Trigonal Cs4DyV3S9 from first principles

The starting structure is that of Cs4SrSn3Se9 (R3), with Sr replaced by Dy, Sn replaced by V, and Se replaced by S.

Method
VASP relaxed the atoms and the lattice in PBE, with PBE PAW potentials (S, V_pv, Cs_sv, Dy_3), a 520 eV cutoff, Gaussian smearing of 0.05 eV and 3×3×3 k-points along the computed cell's own vectors. The spins are collinear and spin–orbit coupling is left out, so no moment has an orbital part. An atom's moment is the part within a sphere round it, so the atoms' moments needn't add up to the cell's. In a test, such moments on V to Ni lay typically 0.2 to 0.4 μB from measured ordered moments. In a test, a search of spin orders like the one below ended with antiparallel spins for three in four known antiferromagnets, and with parallel ones for seven in eight ferromagnets.

Computing times, on virtual CPUs of a shared server
Method | k-points | Work | Runs | Total CPU time
PBE (VASP) | 3×3×3 | 1 cell of 17 atoms, relaxed | 4 | 70 min
A total includes any relaxation, mostly from another method's geometry, and further runs for band edges, spin states, other properties or references, whose cells and meshes can differ.

The 4f electrons of Dy are frozen in the core, as in Dy³⁺, so no computed moment includes theirs. By Hund's rules the free ion has 10 μB, from spin and orbit together, and a crystal's field can lower that. The PBE formation energy is against the pure elements, each relaxed by the same method. It includes the fitted corrections of Wang et al. (2021) that the Materials Project uses: −0.503 eV for each S. In a test on known compounds, such values lay typically 0.05 eV per atom from measured enthalpies, and over 0.18 in one case of ten. It doesn't show whether the crystal is stable against other compounds.

Results
Property | Method and value
Net spin moment of the 17-atom cell, without the 4f electrons of Dy | PBE gives 4.00 μB
Formation energy | PBE gives −1.448 eV/atom
Volume | PBE gives 29.28 Å³ per atom

In PBE the state given has parallel spins, and no gap or one of under 0.1 eV. Its spins started with sizes of 3 μB on V. The crystal was first relaxed from a start with parallel spins, and one other pattern of signs was then tried at that geometry. The first state is the one given. The other had antiparallel spins that don't cancel, with a net moment of 1.38 μB for this cell, and lay 97 meV per atom of V above it. An order that wasn't tried may lie lower. The relaxation kept the symmetry of the atoms and their starting spins. Any distortions of under 0.02 Å were then averaged out.

Structure
The crystal is trigonal, R3 (No. 146, hexagonal axes), with a = 13.717 Å, c = 9.165 Å. These and the sites are of the conventional cell, and the computed one has 17 atoms.

Element | Site | Position | Spin moment in PBE, without the 4f electrons of Dy (μB)
S | 9b | 0.3509, 0.2655, 0.1909 | −0.08
S | 9b | 0.1795, 0.1162, 0.5172 | −0.03
S | 9b | 0.0538, 0.1887, 0.1565 | −0.03
V | 9b | 0.2294, 0.3172, 0.1012 | 1.29
Cs | 9b | 0.0007, 0.4450, 0.1888 | 0.00
Cs | 3a | 0, 0, 0.8418 | 0.00
Dy | 3a | 0, 0, 0.3248 | 0.07